Triclinic V2Mn2O3F9 from first principles

The starting structure is that of V4O3F9 (C2), with the V on one of its sites replaced by Mn.

VASP relaxed the atoms and the lattice in PBE+U, with PBE PAW potentials (O, F, V_pv, Mn_pv), a 520 eV cutoff, Gaussian smearing of 0.05 eV, U = 3.25 eV on V d, U = 3.9 eV on Mn d and 5×5×3 k-points along the computed cell's own vectors. r2SCAN was run once at that geometry, with no U, from the same starting spins. The spins are collinear and spin–orbit coupling is left out, so no moment has an orbital part. An atom's moment is the part within a sphere round it, so the atoms' moments needn't add up to the cell's. In a test, such moments on V to Ni lay typically 0.2 to 0.4 μB from measured ordered moments. In a test, a search of spin orders like the one below ended with antiparallel spins for three in four known antiferromagnets, and with parallel ones for seven in eight ferromagnets.

Computing times, on virtual CPUs of a shared Intel Xeon server
Method | k-points | Work | Runs | Total CPU time
PBE+U (VASP) | 5×5×3 | 1 cell of 16 atoms, relaxed | 17 | 13 h
r2SCAN (VASP) | 5×5×3 | 1 cell of 16 atoms, fixed geometry | 1 | 2.6 h
A total includes any relaxation, mostly from another method's geometry, and further runs for band edges, spin states, other properties or references, whose cells and meshes can differ.

The atoms moved far, or the cell changed much in shape, as it relaxed. So its bonds may not be those of the starting structure. The PBE+U formation energy is against the pure elements, each relaxed by the same method but with no U on V or Mn. It includes the fitted corrections of Wang et al. (2021) that the Materials Project uses: −0.687 eV for each O, −0.462 eV for each F, −1.700 eV for each V and −1.668 eV for each Mn. In a test on known compounds, such values lay typically 0.05 eV per atom from measured enthalpies, and over 0.18 in one case of ten. It doesn't show whether the crystal is stable against other compounds.

The crystal is triclinic (P1). Its 16-atom cell in fractional coordinates:
a, b, c = 5.253, 5.238, 9.452 Å; α, β, γ = 104.13°, 103.3°, 60.69°
O 0.2558 0.7551 0.5029
O 0.0569 0.8988 0.7621
O 0.1235 0.938 0.2409
F 0.5349 0.3359 0.2426
F 0.6569 0.4524 0.7636
F 0.2093 0.3051 0.7545
F 0.8516 0.5327 0.5034
F 0.9362 0.6312 0.9896
F 0.7087 0.7546 0.2394
F 0.7997 0.2109 0.9993
F 0.3514 0.0737 0.9932
F 0.4792 0.1419 0.496
V 0.8054 0.9744 0.1432
V 0.0123 0.2166 0.8628
Mn 0.2478 0.5116 0.6055
Mn 0.4894 0.739 0.3809

Spin moments in μB, in the same order of atoms:
PBE+U: −0.27 −0.04 −0.14 0.03 0.01 0.00 0.02 0.01 0.00 0.00 0.00 0.02 1.13 0.12 3.98 3.94
r2SCAN: −0.17 −0.05 −0.16 0.04 0.01 0.00 0.05 0.01 0.01 0.00 0.00 0.05 1.10 0.20 3.83 3.81

Property | Method and value
Net spin moment of the 16-atom cell | PBE+U gives 9.00 μB, r2SCAN gives 9.00 μB
Formation energy | PBE+U gives −2.680 eV/atom
Volume | PBE+U gives 13.63 Å³ per atom

In PBE+U the state given has parallel spins, and a gap at the computed k-points. Its spins started with sizes of 3 μB on V and 5 μB on Mn. The crystal was first relaxed from a start with parallel spins, and two other patterns of signs were then tried at that geometry. The first state was taken further. The nearest other had antiparallel spins that don't cancel, with a net moment of 7.99 μB for this cell, and lay 9 meV per atom of Mn or V above it. So small a difference leaves the true order open. While the symmetry was kept, the lowest of these states had partly filled d levels and no gap. So it was relaxed again with no symmetry, which lets the d orbitals fill otherwise. That lowered it by 18 meV per atom, and gave the structure and values here. The orders weren't compared again. Any distortions of under 0.02 Å were then averaged out. The crystal started in the space group C2 and ended in P1. That change may belong to this one state at 0 K, and need not be seen in a sample.